Relaxed structures: FeIn2S4

In FeIn2S4, a fraction x of the In atoms was replaced by Sc. Every composition used one cell of 14 atoms with 4 of these sites, and the atoms and the lattice relaxed.

FeIn2S4 (Fd-3m), spin-polarized, relaxed in PBE (GPAW):
{"group": "Fd-3m", "origin": 2, "cell": {"a": 10.665}, "sites": [["Fe", "8b", 0.125, 0.125, 0.625], ["In", "16c", 0, 0, 0], ["S", "32e", 0.0016, 0.0016, 0.2484]]}

FeSc2S4 (Fd-3m), spin-polarized, relaxed in PBE (GPAW):
{"group": "Fd-3m", "origin": 2, "cell": {"a": 10.494}, "sites": [["Fe", "8b", 0.125, 0.125, 0.625], ["S", "32e", 0.0038, 0.0038, 0.2462], ["Sc", "16c", 0, 0, 0]]}
